Relaxed structures from a DFT study of F on O's site in Si2ON2 (Cmc21)

They can include metastable forms and reference structures, such as a clean host or a free molecule. Learned potentials proposed many of the starting structures, and made any amorphous part.

A periodic cell (FN32O15Si32, charge -1), relaxed in r2SCAN:
80
Lattice="8.8846 -5.5009 0 -8.8846 -5.5009 0 0 -5.5009 -9.712" pbc="T T T"
Si -2.792 -12.968 -9.694
Si 2.792 -12.968 -9.694
Si -2.889 -7.388 -9.695
Si 2.892 -7.395 -9.694
O 0 -9.84 -9.515
O -4.387 -12.712 -9.427
O 4.387 -12.706 -9.436
N -6.928 -11.66 -8.962
N 6.933 -11.654 -8.966
N -2.486 -8.913 -8.952
N 2.486 -8.918 -8.951
N -2.294 -14.446 -8.942
N 2.293 -14.448 -8.943
N -1.944 -11.663 -8.947
N 1.941 -11.667 -8.946
Si -1.583 -11.822 -7.277
Si 1.58 -11.824 -7.277
Si -6.085 -9.103 -7.315
Si -2.903 -9.077 -7.295
Si 2.903 -9.081 -7.294
Si 6.085 -9.102 -7.315
Si -1.574 -6.344 -7.308
Si 1.575 -6.348 -7.304
O -4.49 -9.395 -7.119
O 4.49 -9.398 -7.117
O -0.002 -12.099 -7.014
O 0 -6.684 -7.048
N -2.471 -13.092 -6.522
N 2.467 -13.094 -6.521
N -6.962 -10.344 -6.511
N -2.002 -10.327 -6.516
N 2.001 -10.33 -6.516
N 6.964 -10.341 -6.51
N -2.508 -7.578 -6.525
N 2.508 -7.582 -6.523
Si -1.584 -10.187 -4.852
Si 1.583 -10.189 -4.852
Si -6.022 -7.441 -4.854
Si 6.021 -7.44 -4.854
Si -2.868 -7.437 -4.849
Si 2.868 -7.44 -4.847
Si -1.575 -4.683 -4.839
Si 1.575 -4.685 -4.839
O 0 -9.879 -4.658
O -4.446 -7.12 -4.62
O 4.446 -7.121 -4.617
O 0.001 -4.36 -4.58
N -1.951 -11.696 -4.091
N 1.951 -11.697 -4.089
N -6.372 -8.949 -4.085
N -2.477 -8.937 -4.084
N 2.477 -8.94 -4.083
N 6.373 -8.947 -4.085
N -1.968 -6.186 -4.091
N 1.966 -6.188 -4.09
Si -2.794 -9.105 -2.393
Si 2.794 -9.106 -2.392
Si -7.322 -6.355 -2.413
Si 7.322 -6.352 -2.414
Si -1.591 -6.31 -2.42
Si 1.587 -6.313 -2.42
Si -2.927 -3.574 -2.413
Si 2.928 -3.578 -2.413
O -4.383 -9.426 -2.177
O 4.383 -9.423 -2.176
O -0.002 -6.526 -2.232
O 0 -1.278 -2.211
N -1.828 -10.329 -1.667
N 1.831 -10.332 -1.665
N -6.333 -7.56 -1.668
N -2.474 -7.573 -1.667
N 2.469 -7.576 -1.665
N 6.333 -7.557 -1.67
N -1.999 -4.812 -1.661
N 1.999 -4.815 -1.662
F -0.017 -8.66 -0.558
Si -1.209 -10.131 -0.009
Si 1.219 -10.148 -0.004
Si -1.584 -4.657 -0.001
Si 1.583 -4.66 -0.001

A periodic cell (FN32O15Si32, charge -3), relaxed in r2SCAN:
80
Lattice="8.8846 -5.5009 0 -8.8846 -5.5009 0 0 -5.5009 -9.712" pbc="T T T"
Si -2.809 -12.973 -9.706
Si 2.819 -13.007 -9.699
Si -7.578 -10.303 -9.67
Si 2.882 -7.422 -9.676
Si -2.83 -7.318 -9.68
O 4.411 -12.708 -9.465
O 0.015 -9.879 -9.518
O -4.399 -12.708 -9.447
N 2.324 -14.489 -8.957
N -1.963 -11.655 -8.967
N 1.947 -11.71 -8.957
N 7.016 -11.608 -8.986
N 2.513 -8.969 -8.961
N -2.458 -8.888 -8.977
N -2.366 -14.453 -8.949
N -6.925 -11.732 -8.928
Si 1.575 -11.852 -7.29
Si -1.601 -11.813 -7.298
Si -6.084 -9.157 -7.312
Si 2.876 -9.063 -7.285
Si 6.075 -9.124 -7.315
Si -2.868 -9.009 -7.316
Si -1.16 -6.309 -7.276
Si 1.164 -6.372 -7.231
O -4.463 -9.352 -7.135
O 4.468 -9.368 -7.065
O -0.015 -12.101 -7.049
N -2.409 -7.536 -6.586
N -2.487 -13.074 -6.548
N 2.447 -13.124 -6.54
N -6.975 -10.366 -6.516
N 1.999 -10.361 -6.53
N -1.994 -10.308 -6.546
N 7.014 -10.304 -6.53
N 2.382 -7.603 -6.547
O -0.016 -6.63 -5.952
Si -1.59 -10.18 -4.881
Si 1.591 -10.217 -4.867
Si -5.998 -7.476 -4.886
Si -2.809 -7.4 -4.928
Si 2.806 -7.447 -4.899
Si 5.993 -7.44 -4.886
Si -1.539 -4.675 -4.867
Si 1.55 -4.713 -4.858
O 0.004 -9.966 -4.66
O -4.418 -7.165 -4.721
O 4.405 -7.168 -4.694
O 0.011 -4.291 -4.495
N -2.01 -11.673 -4.115
N 2.002 -11.716 -4.104
N -6.367 -8.966 -4.1
N -2.434 -8.898 -4.119
N 2.446 -8.95 -4.09
N 6.39 -8.922 -4.1
N 2.011 -6.178 -4.064
N -2.035 -6.128 -4.077
Si -2.786 -9.076 -2.433
Si 2.795 -9.117 -2.406
Si -7.304 -6.377 -2.434
Si -1.611 -6.289 -2.438
Si 1.581 -6.329 -2.428
Si 7.314 -6.324 -2.441
Si 2.926 -3.601 -2.433
Si -2.909 -3.544 -2.43
O 0 -12.267 -2.294
O -0.017 -6.527 -2.254
O -4.375 -9.433 -2.226
O 4.396 -9.399 -2.206
N 1.867 -10.364 -1.671
N -1.813 -10.296 -1.718
N -6.346 -7.596 -1.669
N 2.443 -7.602 -1.662
N -2.518 -7.54 -1.692
N 6.345 -7.531 -1.68
N -1.986 -4.785 -1.669
N 2.009 -4.84 -1.66
F -0.309 -8.54 -0.517
Si -1.158 -10.055 -0.043
Si 1.6 -4.695 -0.001
Si -1.583 -4.645 -0.01

A periodic cell (FN32O15Si32, charge -2, atomic moments summing to 0.3 μB), relaxed in r2SCAN:
80
Lattice="8.8846 -5.5009 0 -8.8846 -5.5009 0 0 -5.5009 -9.712" pbc="T T T"
Si -1.073 -15.522 -9.695
Si -2.83 -12.963 -9.694
Si 2.819 -13.01 -9.701
Si -7.679 -10.274 -9.671
Si -1.577 -10.153 -9.708
Si 1.594 -10.202 -9.709
Si 2.878 -7.436 -9.695
Si -2.849 -7.35 -9.695
O 4.412 -12.694 -9.453
O 0.015 -9.872 -9.495
O -4.424 -12.664 -9.434
N 2.328 -14.494 -8.967
N 1.948 -11.711 -8.951
N 7 -11.636 -8.976
N 2.512 -8.967 -8.952
N -2.463 -8.894 -8.958
N -2.395 -14.444 -8.949
N -6.963 -11.743 -8.934
N -1.973 -11.652 -8.949
Si 1.568 -11.85 -7.286
Si -1.598 -11.809 -7.284
Si -6.082 -9.124 -7.33
Si 2.898 -9.101 -7.283
Si 6.063 -9.087 -7.318
Si -2.891 -9.046 -7.304
Si 1.549 -6.359 -7.279
Si -1.543 -6.293 -7.32
O -4.477 -9.376 -7.133
O 4.476 -9.398 -7.056
O -0.017 -12.095 -7.027
O -0.006 -6.724 -6.94
N -2.487 -13.068 -6.521
N 2.448 -13.12 -6.526
N -6.906 -10.377 -6.492
N 1.989 -10.356 -6.522
N -1.993 -10.304 -6.523
N 6.936 -10.319 -6.498
N 2.495 -7.608 -6.515
N -2.51 -7.544 -6.542
Si -1.585 -10.165 -4.856
Si 1.585 -10.206 -4.854
Si -6.026 -7.46 -4.864
Si -2.867 -7.414 -4.868
Si 6.027 -7.42 -4.851
Si 2.87 -7.46 -4.848
Si -1.574 -4.67 -4.845
Si 1.588 -4.707 -4.84
O 0.006 -9.876 -4.66
O -4.453 -7.124 -4.642
O 4.444 -7.128 -4.612
O 0.012 -4.375 -4.598
N -1.965 -11.664 -4.093
N 1.955 -11.715 -4.103
N -6.371 -8.964 -4.086
N 2.491 -8.963 -4.088
N -2.473 -8.909 -4.095
N 6.407 -8.917 -4.08
N -1.982 -6.163 -4.089
N 1.964 -6.212 -4.087
Si -2.798 -9.089 -2.395
Si 2.826 -9.13 -2.394
Si -7.315 -6.355 -2.418
Si -1.603 -6.303 -2.42
Si 1.578 -6.344 -2.419
Si 7.333 -6.296 -2.405
Si 2.918 -3.599 -2.414
Si -2.886 -3.541 -2.409
O 0.003 -12.279 -2.283
O -4.392 -9.43 -2.193
O 4.427 -9.391 -2.187
O -0.014 -6.548 -2.242
N 1.906 -10.361 -1.664
N -1.82 -10.284 -1.672
N -6.362 -7.595 -1.666
N 2.467 -7.6 -1.67
N -2.534 -7.535 -1.681
N 6.363 -7.528 -1.67
N -1.966 -4.79 -1.663
N 1.994 -4.845 -1.662
F -0.279 -8.499 -0.497

A periodic cell (FN32O15Si32, atomic moments summing to 0.5 μB), relaxed in r2SCAN:
80
Lattice="8.8846 -5.5009 0 -8.8846 -5.5009 0 0 -5.5009 -9.712" pbc="T T T"
Si 2.877 -7.521 -9.706
F -0.085 -15.37 -9.468
O 4.437 -12.526 -9.524
O -0.044 -9.848 -9.475
O -4.436 -12.754 -9.436
N -6.84 -11.715 -8.961
N -1.98 -11.677 -8.963
N 1.903 -11.691 -8.963
N 6.932 -11.689 -8.962
N -2.542 -8.925 -8.963
N -2.479 -14.435 -8.946
N 2.54 -14.378 -8.921
N 2.454 -8.984 -8.946
Si -1.599 -11.821 -7.292
Si 1.541 -11.821 -7.287
Si -2.884 -9.063 -7.281
Si 2.847 -9.083 -7.278
Si 6 -9.077 -7.283
Si -6.021 -9.032 -7.25
Si -1.567 -6.32 -7.293
Si 1.587 -6.295 -7.318
O 0.013 -6.63 -7.091
O -0.029 -12.149 -7.044
O -4.45 -9.371 -6.984
O 4.426 -9.41 -7.05
N -2.521 -13.062 -6.538
N 2.471 -13.037 -6.511
N -6.937 -10.3 -6.536
N -1.961 -10.31 -6.537
N 1.915 -10.316 -6.529
N 6.933 -10.316 -6.535
N -2.489 -7.557 -6.531
N 2.486 -7.556 -6.549
Si -1.59 -10.163 -4.864
Si 1.549 -10.166 -4.86
Si -2.881 -7.408 -4.863
Si 2.855 -7.4 -4.885
Si 6.003 -7.41 -4.864
Si -1.576 -4.664 -4.867
Si 1.567 -4.66 -4.868
Si -6.031 -7.398 -4.843
O -0.021 -9.835 -4.612
O -4.453 -7.08 -4.616
O 4.429 -7.091 -4.62
O -0.005 -4.34 -4.622
N -1.955 -11.672 -4.107
N 1.932 -11.664 -4.091
N -6.398 -8.919 -4.107
N -2.515 -8.922 -4.111
N 2.468 -8.906 -4.138
N 6.4 -8.915 -4.118
N -1.957 -6.17 -4.107
N 1.935 -6.167 -4.114
Si 2.869 -9.027 -2.489
Si -2.889 -9.073 -2.441
Si -7.298 -6.297 -2.404
Si -1.591 -6.321 -2.436
Si 1.554 -6.317 -2.444
Si 7.324 -6.315 -2.438
Si -2.855 -3.553 -2.45
Si 2.852 -3.579 -2.438
O 4.448 -9.317 -2.253
O 0.011 -12.108 -2.182
O -4.459 -9.412 -2.192
O -0.018 -6.642 -2.196
N -1.959 -10.311 -1.682
N 2.042 -10.3 -1.693
N -6.392 -7.576 -1.668
N -2.51 -7.568 -1.68
N 6.417 -7.562 -1.677
N 2.492 -7.542 -1.693
N -1.976 -4.815 -1.681
N 1.914 -4.81 -1.68
Si -6.207 -4.845 -0.079
Si -2.861 -7.443 -0.005
Si 2.861 -7.389 -0.016
Si -1.618 -4.667 -0.008
Si 1.522 -4.689 -0.009
Si 7.255 -4.688 -0.009
Si -2.885 -1.911 -0.017

A periodic cell (FN32O15Si32, charge -5), relaxed in r2SCAN:
80
Lattice="8.8846 -5.5009 0 -8.8846 -5.5009 0 0 -5.5009 -9.712" pbc="T T T"
Si -1.066 -15.546 -9.686
Si 2.838 -13.055 -9.705
Si -2.861 -13 -9.695
Si -7.669 -10.317 -9.7
Si -1.589 -10.174 -9.71
Si 1.606 -10.234 -9.708
Si 2.826 -7.451 -9.706
O -4.461 -12.679 -9.468
O 4.436 -12.723 -9.496
O 0.015 -9.961 -9.493
N 7.04 -11.633 -9.064
N -2.463 -14.484 -8.956
N 2.347 -14.536 -8.982
N -2.019 -11.667 -8.956
N 1.98 -11.742 -8.958
N 2.481 -8.981 -8.953
N -2.423 -8.889 -8.968
N 1.858 -6.275 -8.985
Si -1.132 -6.159 -7.448
Si 1.579 -11.883 -7.297
Si -1.614 -11.827 -7.298
Si -6.063 -9.182 -7.329
Si 6.032 -9.124 -7.306
Si -2.816 -8.977 -7.293
Si 2.814 -9.041 -7.264
Si 1.123 -6.293 -7.344
O -4.424 -9.301 -7.165
O -0.02 -12.11 -7.094
O 4.411 -9.305 -7.051
N 2.441 -13.153 -6.556
N -2.323 -7.525 -6.551
N -2.482 -13.082 -6.544
N -6.897 -10.404 -6.532
N 1.984 -10.385 -6.538
N -1.982 -10.316 -6.54
N 6.918 -10.328 -6.53
N 2.289 -7.603 -6.51
O 0.013 -5.909 -5.438
Si -1.594 -10.181 -4.869
Si 1.602 -10.239 -4.867
Si -6.013 -7.55 -4.892
Si 6.024 -7.492 -4.871
Si -2.811 -7.386 -4.925
Si 2.818 -7.442 -4.894
Si -1.321 -4.794 -4.928
Si 1.344 -4.833 -4.921
O -4.432 -7.179 -4.754
O 0.011 -9.95 -4.662
O 4.426 -7.183 -4.719
O 0.024 -3.924 -4.355
N 1.994 -11.755 -4.137
N -2 -11.681 -4.117
N -6.35 -9.042 -4.143
N 2.482 -8.975 -4.105
N 6.406 -8.977 -4.136
N -2.449 -8.901 -4.112
N 2.073 -6.189 -4.015
N -2.085 -6.129 -4.029
Si -7.286 -6.389 -2.459
Si -2.852 -3.562 -2.485
Si 2.903 -3.645 -2.487
Si 2.846 -9.15 -2.424
Si -2.801 -9.09 -2.424
Si 1.592 -6.362 -2.42
Si -1.624 -6.307 -2.424
Si 7.331 -6.297 -2.436
O 0.014 -12.241 -2.315
O -0.018 -6.563 -2.265
O -4.393 -9.445 -2.215
O 4.448 -9.378 -2.206
N 1.963 -10.404 -1.708
N -1.808 -10.273 -1.716
N -6.375 -7.644 -1.695
N 2.452 -7.642 -1.663
N -2.547 -7.548 -1.677
N 6.384 -7.548 -1.705
N -1.968 -4.797 -1.654
N 2.006 -4.87 -1.648
F -0.355 -8.422 -0.359
Si -2.805 -1.854 -0.007

A periodic cell (FN32O15Si32, charge -4, atomic moments summing to 0.3 μB), relaxed in r2SCAN:
80
Lattice="8.8846 -5.5009 0 -8.8846 -5.5009 0 0 -5.5009 -9.712" pbc="T T T"
Si -2.858 -12.988 -9.705
Si 2.843 -13.035 -9.702
Si -7.627 -10.301 -9.687
Si 1.604 -10.226 -9.707
Si 2.832 -7.448 -9.697
O -4.454 -12.685 -9.458
O 4.44 -12.713 -9.484
O 0.015 -9.945 -9.491
N -2.435 -14.479 -8.966
N 2.356 -14.522 -8.973
N -2.006 -11.668 -8.964
N 1.978 -11.733 -8.955
N 7.047 -11.631 -9.046
N -2.419 -8.885 -8.972
N 1.863 -6.271 -8.959
N 2.478 -8.974 -8.947
Si -1.191 -6.242 -7.397
Si 1.581 -11.874 -7.293
Si -1.606 -11.829 -7.304
Si -6.058 -9.165 -7.317
Si 6.041 -9.125 -7.314
Si -2.81 -8.992 -7.304
Si 2.814 -9.045 -7.265
Si 1.153 -6.309 -7.295
O -0.015 -12.113 -7.092
O -4.418 -9.282 -7.148
O 4.417 -9.294 -7.053
N -2.474 -13.088 -6.557
N 2.442 -13.142 -6.55
N 6.965 -10.325 -6.557
N -2.286 -7.534 -6.552
N -6.92 -10.385 -6.538
N 1.985 -10.379 -6.529
N -1.978 -10.318 -6.546
N 2.25 -7.606 -6.503
O 0.028 -5.932 -5.447
Si -1.593 -10.196 -4.874
Si 1.598 -10.241 -4.859
Si -6.009 -7.542 -4.888
Si 6.015 -7.503 -4.886
Si -2.801 -7.391 -4.915
Si 2.804 -7.442 -4.88
Si -1.304 -4.783 -4.929
Si 1.339 -4.814 -4.91
O -4.42 -7.187 -4.779
O 0.006 -9.963 -4.654
O 4.416 -7.201 -4.75
O 0.023 -3.92 -4.345
N -2.01 -11.693 -4.123
N 2.005 -11.747 -4.117
N -6.358 -9.033 -4.138
N 2.463 -8.971 -4.093
N 6.404 -8.987 -4.145
N -2.444 -8.91 -4.12
N 2.072 -6.173 -4.017
N -2.068 -6.125 -4.044
Si -2.871 -3.575 -2.491
Si 2.903 -3.639 -2.482
Si -2.805 -9.087 -2.433
Si 2.828 -9.14 -2.412
Si -7.296 -6.391 -2.446
Si -1.619 -6.303 -2.432
Si 1.594 -6.349 -2.418
Si 7.32 -6.321 -2.45
O 0.005 -12.243 -2.293
O -0.015 -6.555 -2.274
O -4.391 -9.443 -2.217
O 4.428 -9.397 -2.208
N 1.913 -10.388 -1.681
N -1.816 -10.29 -1.725
N -6.37 -7.633 -1.684
N -2.538 -7.55 -1.685
N 2.45 -7.63 -1.656
N 6.369 -7.556 -1.709
N -1.973 -4.799 -1.66
N 2.006 -4.861 -1.644
F -0.337 -8.477 -0.441
Si -1.123 -10.037 -0.036
Si -1.585 -4.671 -0.007
Si -2.807 -1.851 -0.009

A periodic cell (FN32O15Si32, charge +1), relaxed in r2SCAN:
80
Lattice="8.8846 -5.5009 0 -8.8846 -5.5009 0 0 -5.5009 -9.712" pbc="T T T"
Si -2.87 -12.906 -9.71
Si -1.561 -10.18 -9.704
Si 1.574 -10.193 -9.71
Si -2.871 -7.454 -9.705
F -0.009 -15.396 -9.475
O -4.445 -12.602 -9.454
O 4.447 -12.614 -9.452
O 0.009 -9.855 -9.46
N 1.939 -11.704 -8.951
N 2.509 -8.96 -8.952
N -2.479 -14.422 -8.938
N 2.492 -14.441 -8.94
N -6.943 -11.713 -8.949
N -1.942 -11.686 -8.944
N 6.938 -11.694 -8.948
N -2.485 -8.942 -8.944
Si -1.567 -11.829 -7.27
Si 1.573 -11.842 -7.274
Si -6.005 -9.084 -7.251
Si -2.862 -9.087 -7.271
Si 2.875 -9.101 -7.276
Si 6.018 -9.077 -7.253
Si 1.576 -6.351 -7.259
Si -1.575 -6.336 -7.262
O 0 -6.666 -7.054
O 0.002 -12.175 -7.035
O -4.436 -9.423 -7.043
O 4.45 -9.42 -7.035
N -2.498 -13.068 -6.519
N 2.503 -13.079 -6.517
N -6.943 -10.332 -6.531
N -1.932 -10.319 -6.516
N 1.946 -10.335 -6.521
N 6.959 -10.318 -6.524
N -2.505 -7.57 -6.522
N 2.506 -7.588 -6.525
Si 2.875 -7.431 -4.851
Si -1.565 -10.173 -4.844
Si 1.573 -10.188 -4.85
Si -6.008 -7.433 -4.843
Si -2.868 -7.418 -4.847
Si 6.014 -7.421 -4.845
Si -1.563 -4.669 -4.843
Si 1.574 -4.683 -4.849
O 0.007 -9.856 -4.588
O -4.439 -7.099 -4.593
O 4.443 -7.098 -4.597
O 0.008 -4.341 -4.601
N -1.946 -11.682 -4.09
N 1.941 -11.698 -4.089
N -6.369 -8.952 -4.099
N -2.488 -8.927 -4.095
N 2.508 -8.948 -4.104
N 6.391 -8.932 -4.093
N -1.939 -6.18 -4.095
N 1.936 -6.198 -4.101
Si -2.872 -9.068 -2.436
Si 2.889 -9.074 -2.443
Si -7.315 -6.361 -2.426
Si -1.566 -6.33 -2.423
Si 1.57 -6.343 -2.428
Si 7.314 -6.344 -2.428
Si -2.862 -3.588 -2.423
Si 2.879 -3.604 -2.427
O -0.002 -12.162 -2.16
O -4.432 -9.427 -2.165
O 4.449 -9.42 -2.163
O 0.001 -6.672 -2.166
N -1.931 -10.315 -1.668
N 1.952 -10.328 -1.676
N -6.381 -7.591 -1.669
N -2.5 -7.57 -1.666
N 2.503 -7.583 -1.668
N 6.383 -7.573 -1.664
N -1.936 -4.823 -1.664
N 1.953 -4.84 -1.669
Si 2.875 -7.418 0
Si -7.115 -4.73 -0.012
Si 7.158 -4.709 -0.005
Si 2.879 -1.967 -0.001

A periodic cell (FN32O15Si32, charge -1), relaxed in r2SCAN:
80
Lattice="8.8846 -5.5009 0 -8.8846 -5.5009 0 0 -5.5009 -9.712" pbc="T T T"
Si -2.79 -12.958 -9.706
Si 2.826 -12.986 -9.705
Si -7.569 -10.237 -9.693
Si -2.851 -7.361 -9.708
Si 2.916 -7.443 -9.703
O 4.417 -12.7 -9.451
O 0.027 -9.857 -9.516
O -4.382 -12.705 -9.433
N 2.333 -14.47 -8.953
N -2.315 -14.437 -8.95
N -1.942 -11.653 -8.96
N 1.955 -11.7 -8.953
N 6.989 -11.627 -8.992
N 2.52 -8.959 -8.954
N -2.448 -8.894 -8.966
N -6.901 -11.72 -8.948
Si -1.576 -11.816 -7.292
Si 1.585 -11.847 -7.286
Si -6.057 -9.12 -7.318
Si -2.875 -9.064 -7.313
Si 2.924 -9.113 -7.293
Si 6.093 -9.097 -7.323
Si 1.597 -6.379 -7.287
Si -1.549 -6.327 -7.331
O -4.461 -9.395 -7.137
O 4.507 -9.418 -7.096
O 0.003 -12.109 -7.029
O 0.019 -6.692 -7.047
N -2.469 -13.079 -6.533
N 2.471 -13.115 -6.529
N -6.923 -10.37 -6.516
N 2.014 -10.358 -6.522
N -1.977 -10.316 -6.532
N 6.992 -10.327 -6.527
N -2.494 -7.561 -6.547
N 2.522 -7.618 -6.519
Si -1.566 -10.178 -4.867
Si 1.597 -10.208 -4.859
Si -6.007 -7.46 -4.865
Si -2.853 -7.425 -4.871
Si 6.037 -7.435 -4.863
Si -1.553 -4.678 -4.855
Si 2.887 -7.464 -4.846
Si 1.598 -4.707 -4.847
O 0.019 -9.879 -4.667
O -4.435 -7.122 -4.64
O 4.459 -7.132 -4.616
O 0.026 -4.368 -4.594
N -1.936 -11.686 -4.108
N 1.96 -11.72 -4.1
N -6.349 -8.97 -4.096
N 2.497 -8.966 -4.085
N -2.46 -8.924 -4.106
N 6.401 -8.939 -4.095
N -1.958 -6.175 -4.105
N 1.977 -6.213 -4.097
Si -2.785 -9.092 -2.416
Si 2.822 -9.125 -2.396
Si -7.303 -6.378 -2.423
Si -1.582 -6.306 -2.433
Si 1.592 -6.338 -2.428
Si 7.34 -6.337 -2.428
Si -2.899 -3.565 -2.422
Si 2.942 -3.607 -2.423
O -4.367 -9.444 -2.192
O 4.414 -9.425 -2.182
O 0.003 -6.548 -2.244
O 0.015 -1.278 -2.218
N 1.868 -10.36 -1.662
N -1.801 -10.309 -1.702
N -6.327 -7.593 -1.674
N -2.495 -7.553 -1.687
N 2.473 -7.6 -1.671
N 6.353 -7.544 -1.685
N -1.965 -4.801 -1.674
N 2.013 -4.843 -1.669
F -0.198 -8.58 -0.552
Si -1.15 -10.032 -0.061
Si 1.603 -4.691 -0.006
Si -1.561 -4.65 -0.011

A periodic cell (FN32O15Si32, charge -2, atomic moments summing to 0.3 μB), relaxed in r2SCAN:
80
Lattice="8.8846 -5.5009 0 -8.8846 -5.5009 0 0 -5.5009 -9.712" pbc="T T T"
Si -1.166 -15.735 -9.678
Si 1.088 -15.601 -9.69
Si -2.814 -13.001 -9.697
Si 2.81 -12.977 -9.697
Si -1.595 -10.186 -9.71
Si 1.576 -10.161 -9.71
Si -2.885 -7.414 -9.694
Si 2.86 -7.37 -9.696
O -0.012 -9.863 -9.504
O -4.41 -12.701 -9.445
O 4.404 -12.679 -9.444
N -2.319 -14.479 -8.964
N 2.346 -14.451 -8.953
N -6.978 -11.653 -8.968
N -1.952 -11.694 -8.952
N 1.954 -11.665 -8.951
N -2.507 -8.948 -8.954
N 2.471 -8.91 -8.957
N 6.948 -11.714 -8.942
Si -1.581 -11.837 -7.284
Si 1.586 -11.816 -7.284
Si -6.084 -9.098 -7.324
Si -2.907 -9.086 -7.29
Si 2.894 -9.058 -7.301
Si 6.084 -9.115 -7.332
Si -1.556 -6.346 -7.291
Si 1.542 -6.31 -7.316
O -4.49 -9.391 -7.089
O 4.48 -9.381 -7.126
O 0.003 -12.087 -7.024
O -0.002 -6.732 -6.958
N -2.459 -13.107 -6.526
N 2.468 -13.082 -6.523
N 6.916 -10.362 -6.494
N -6.939 -10.336 -6.496
N -2.004 -10.342 -6.522
N 1.996 -10.316 -6.523
N -2.506 -7.594 -6.52
N 2.503 -7.56 -6.537
Si -1.59 -10.196 -4.856
Si 1.582 -10.176 -4.857
Si -6.029 -7.431 -4.856
Si -2.872 -7.448 -4.851
Si 2.862 -7.428 -4.864
Si 6.022 -7.449 -4.862
Si -1.588 -4.697 -4.841
Si 1.573 -4.679 -4.842
O -0.007 -9.88 -4.669
O -4.449 -7.128 -4.62
O 4.446 -7.127 -4.636
O -0.01 -4.373 -4.592
N -1.965 -11.7 -4.099
N 1.961 -11.678 -4.097
N 6.375 -8.952 -4.084
N -6.398 -8.93 -4.082
N -2.486 -8.948 -4.087
N 2.47 -8.923 -4.092
N -1.972 -6.198 -4.086
N 1.972 -6.178 -4.089
Si -2.815 -9.12 -2.391
Si 2.794 -9.102 -2.393
Si -7.333 -6.314 -2.41
Si -1.589 -6.33 -2.418
Si 1.591 -6.31 -2.42
Si 7.318 -6.343 -2.414
Si -2.919 -3.582 -2.413
Si 2.896 -3.556 -2.41
O -0.005 -12.292 -2.298
O -4.415 -9.399 -2.186
O 4.391 -9.416 -2.192
O 0.001 -6.536 -2.237
N -1.876 -10.341 -1.662
N 1.834 -10.308 -1.668
N -2.478 -7.585 -1.67
N 2.498 -7.555 -1.676
N 6.355 -7.576 -1.666
N -6.364 -7.545 -1.67
N -1.998 -4.829 -1.662
N 1.975 -4.804 -1.663
F 0.132 -8.575 -0.54

A periodic cell (FN32O15Si32, atomic moments summing to 0.5 μB), relaxed in r2SCAN:
80
Lattice="8.8846 -5.5009 0 -8.8846 -5.5009 0 0 -5.5009 -9.712" pbc="T T T"
Si 2.875 -12.952 -9.71
Si -7.376 -10.219 -9.709
O -4.413 -12.631 -9.47
O 4.459 -12.642 -9.459
O 0.032 -9.862 -9.491
N 2.432 -14.457 -8.956
N -2.453 -14.437 -8.959
N -1.936 -11.669 -8.969
N 1.967 -11.701 -8.957
N 7.004 -11.635 -8.994
N 2.528 -8.96 -8.959
N -2.443 -8.904 -8.973
N -6.895 -11.714 -8.946
Si -1.568 -11.823 -7.297
Si 1.585 -11.848 -7.288
Si -6.017 -9.102 -7.296
Si -2.851 -9.065 -7.311
Si 2.897 -9.106 -7.286
Si 6.041 -9.085 -7.297
Si 1.601 -6.358 -7.28
Si -1.539 -6.315 -7.309
O 0.005 -12.152 -7.052
O -4.43 -9.395 -7.101
O 4.472 -9.426 -7.047
O 0.023 -6.672 -7.047
N -2.485 -7.55 -6.559
N -2.492 -13.068 -6.544
N 2.494 -13.098 -6.531
N -6.915 -10.349 -6.524
N -1.939 -10.311 -6.545
N 1.974 -10.345 -6.528
N 6.984 -10.311 -6.54
N 2.517 -7.601 -6.524
Si -1.56 -10.174 -4.874
Si 1.591 -10.196 -4.858
Si -6 -7.442 -4.863
Si -2.852 -7.417 -4.88
Si 2.884 -7.449 -4.851
Si 6.027 -7.428 -4.87
Si -1.549 -4.67 -4.861
Si 1.596 -4.692 -4.853
O 0.017 -9.867 -4.628
O -4.428 -7.105 -4.633
O 4.454 -7.115 -4.609
O 0.025 -4.355 -4.607
N -1.936 -11.684 -4.122
N 1.962 -11.706 -4.101
N -6.358 -8.954 -4.105
N 2.507 -8.956 -4.095
N -2.475 -8.925 -4.123
N 6.403 -8.935 -4.109
N -1.934 -6.18 -4.114
N 1.963 -6.204 -4.102
Si 7.326 -6.339 -2.452
Si -2.836 -9.079 -2.449
Si 2.867 -9.107 -2.42
Si -7.302 -6.362 -2.432
Si -1.559 -6.324 -2.441
Si 1.593 -6.346 -2.43
Si -2.869 -3.58 -2.436
Si 2.904 -3.6 -2.434
O 0.009 -12.198 -2.206
O -4.405 -9.416 -2.196
O 4.445 -9.424 -2.184
O 0.014 -6.634 -2.199
N 1.931 -10.351 -1.668
N -1.905 -10.326 -1.705
N -6.367 -7.594 -1.675
N -2.478 -7.57 -1.687
N 2.504 -7.595 -1.67
N 6.385 -7.563 -1.693
N -1.934 -4.815 -1.685
N 1.989 -4.843 -1.675
F -0.136 -8.967 -0.312
Si -1.457 -10.097 -0.054
Si -2.836 -7.426 -0.01
Si -1.547 -4.664 -0.017
Si 1.604 -4.693 -0.007
Si 2.9 -1.952 -0.004
Si -2.834 -1.894 -0.016
